Trigonal NiCu3Mg2 from first principles

NiCu3Mg2 was built from NiCu3Al2 (P-3m1; itself made from Al by substitution) by replacing Al by Mg.

r2SCAN: meta-GGA DFT (our DFT code), gave the structure
HSE06: hybrid DFT (our DFT code), relaxed for itself
PBEsol: plane-wave DFT (our DFT code), relaxed for itself

Computing times, on virtual CPUs of a shared AMD EPYC server
Method | k-points | One run
r2SCAN (our DFT code) | 16×16×3 | 40 s on 1 CPU
PBEsol (our DFT code) | 16×16×3 | 40 s on 1 CPU
MS2 (VASP) | 16×16×3 | not given
OFR2 (VASP) | 16×16×3 | not given
HSE06 (our DFT code) | 13×13×3 | 76 s on 6 CPUs
RPA@r2SCAN (VASP) | n/a | not given
One run is the wall time to compute the 6-atom cell from scratch, at fixed geometry with those k-points, plus any analysis of its bands, orbitals and charges, which differs between methods. The RPA's time for a cell covers about twenty starts of its program, on the primitive cell and several k-meshes, which count as one run.

The properties listed below are for a state with no moment on Ni. HSE06 tends to make a metal's bands too wide and its moments too large, so a GGA is often nearer to measurement. The density of states is a broadened average over interpolated bands, and can be 20% or more from the value at the Fermi level itself.

The crystal is trigonal (P-3m1). Its primitive cell in JSON:
{"lattice_angstrom": [[2.7389, 0.0, 0.0], [-1.3695, 2.372, 0.0], [0.0, 0.0, 12.6453]], "species": ["Mg", "Mg", "Ni", "Cu", "Cu", "Cu"], "fractional": [[0.3333, 0.6667, 0.6754], [0.6667, 0.3333, 0.3246], [0.0, 0.0, 0.0], [0.3333, 0.6667, 0.1507], [0.6667, 0.3333, 0.8493], [0.0, 0.0, 0.5]]}

Property | r2SCAN | HSE06 | PBEsol
Formation energy (eV/atom) | 0.189 | 0.177 | 0.171
Volume per atom (Å³) | 13.69 | 14.22 | 13.52
Bulk modulus (GPa) | n/a | n/a | 97
Density of states at E_F (states/eV per atom) | 0.51 | 0.35 | 0.53
Shear modulus (GPa) | n/a | n/a | 33
Debye temperature from elasticity (K) | n/a | n/a | 325

It has no band gap in r2SCAN. It has none in HSE06 either.

At 0 K, r2SCAN finds no imaginary vibration at the zone centre. In r2SCAN it is unstable against its elements. The RPA's numerical error is about 5 meV per atom in a crystal with a clear gap and 15 in one without, or at times three times that, so it doesn't resolve smaller differences. Its formation energies count from magnetic elements whose own energies can be 0.1 to 0.2 eV per atom off. In RPA@r2SCAN (VASP), at the r2SCAN geometry, this crystal's formation energy from the elements is 0.141 eV/atom.